Relaxed structures: In2AlPAs2

One point defect at a time was put into In2AlPAs2: As-on-P antisite; In vacancy. The perfect cell has 30 atoms. Its lattice was held, and the atoms relaxed.

A neutral As-on-P antisite in In2AlPAs2 (I-4m2), 30-atom cell, relaxed in r2SCAN (VASP):
{"group": "I-4", "cell": {"a": 9.312, "c": 17.691}, "sites": [["Al", "2b", 0, 0, 0.5], ["Al", "8g", 0.099, 0.3004, 0.9998], ["As", "2d", 0, 0.5, 0.75], ["As", "4f", 0, 0.5, 0.076], ["As", "8g", 0.1008, 0.8012, 0.9245], ["As", "8g", 0.1012, 0.8007, 0.5754], ["In", "4e", 0, 0, 0.1662], ["In", "8g", 0.1015, 0.3008, 0.3336], ["In", "8g", 0.1022, 0.2948, 0.6643], ["P", "8g", 0.0976, 0.7998, 0.2501]]}

A neutral As-on-P antisite in In2AlPAs2 (I-4m2), 30-atom cell, relaxed in PBEsol (VASP):
{"group": "I-4", "cell": {"a": 9.298, "c": 17.623}, "sites": [["Al", "2b", 0, 0, 0.5], ["Al", "8g", 0.0989, 0.3004, 0.9998], ["As", "2d", 0, 0.5, 0.75], ["As", "4f", 0, 0.5, 0.0765], ["As", "8g", 0.1008, 0.8013, 0.9241], ["As", "8g", 0.1013, 0.8007, 0.5758], ["In", "4e", 0, 0, 0.1665], ["In", "8g", 0.1016, 0.3009, 0.3333], ["In", "8g", 0.1023, 0.2945, 0.6645], ["P", "8g", 0.0975, 0.7998, 0.2501]]}

A neutral In vacancy in In2AlPAs2 (I-4m2), 30-atom cell, relaxed in r2SCAN (VASP):
29
Lattice="-4.1642 -8.3285 0 8.3285 -4.1642 0 2.0821 -6.2464 8.8453" pbc="T T T"
P 2.082 -6.246 0.009
P 1.902 -10.414 0.111
P 2.262 -2.079 0.111
In 4.086 -10.389 1.418
In 0.079 -2.104 1.418
In -0.011 -6.418 1.489
In 4.176 -6.075 1.489
As 0.009 -12.189 3.024
As -0.009 -8.632 3.024
As 4.163 -8.263 3.042
As 0.001 -4.229 3.042
As 4.164 -12.493 3.056
Al 6.254 -12.536 4.408
Al 2.075 -12.449 4.408
Al 2.064 -8.362 4.392
Al 6.246 -8.328 4.405
Al 2.101 -4.131 4.392
As 2.082 -6.246 5.722
As 2.071 -14.559 5.751
As 6.211 -14.589 5.805
As 2.117 -10.396 5.805
As 6.257 -10.426 5.751
In -0.008 -14.672 7.393
In 4.135 -14.642 7.439
In 0 -10.411 7.384
In 4.194 -10.344 7.439
In 8.337 -10.314 7.393
P -0.015 -12.53 8.83
P 8.344 -12.456 8.83

A neutral In vacancy in In2AlPAs2 (I-4m2), 30-atom cell, relaxed in PBEsol (VASP):
29
Lattice="-4.1583 -8.3165 0 8.3165 -4.1583 0 2.0791 -6.2374 8.8115" pbc="T T T"
P 2.079 -6.237 0.019
P 1.836 -10.397 0.169
P 2.322 -2.078 0.169
In 4.068 -10.369 1.401
In 0.091 -2.106 1.401
In -0.019 -6.433 1.488
In 4.177 -6.041 1.488
As 0.016 -12.062 2.938
As -0.016 -8.73 2.938
As 4.158 -12.475 3.036
As 4.153 -8.238 3.022
As 0.005 -4.237 3.022
Al 6.264 -12.528 4.377
Al 2.052 -12.422 4.377
Al 2.033 -8.353 4.354
Al 6.237 -8.317 4.395
Al 2.125 -4.122 4.354
As 2.063 -14.53 5.739
As 6.254 -10.419 5.739
As 2.079 -6.237 5.7
As 6.193 -14.576 5.796
As 2.123 -10.374 5.796
In -0.017 -14.677 7.38
In 4.12 -14.633 7.434
In 0 -10.396 7.361
In 4.196 -10.316 7.434
In 8.334 -10.273 7.38
P -0.023 -12.522 8.795
P 8.34 -12.428 8.795
